Relaxed structures: In4Al2P5As

In In4Al2P5As, a fraction x of the As atoms was replaced by Sb. Every composition used one cell of 24 atoms with 2 of these sites, and the atoms and the lattice relaxed.

In4Al2P5As (Pm), relaxed in PBEsol (VASP):
{"group": "Pm", "cell": {"a": 7.077, "b": 4.079, "c": 9.985, "beta": 90.03}, "sites": [["Al", "1a", 0.6764, 0, 0.3315], ["Al", "1a", 0.9976, 0, 0.9984], ["As", "1a", 0.3471, 0, 0.4103], ["In", "1a", 0.3312, 0, 0.6727], ["In", "1b", 0.1564, 0.5, 0.3226], ["In", "1b", 0.5044, 0.5, 0.0094], ["In", "1b", 0.8328, 0.5, 0.6656], ["P", "1a", 0.6859, 0, 0.0937], ["P", "1a", 0.9959, 0, 0.7604], ["P", "1b", 0.1512, 0.5, 0.0683], ["P", "1b", 0.5019, 0.5, 0.7567], ["P", "1b", 0.8191, 0.5, 0.4105]]}
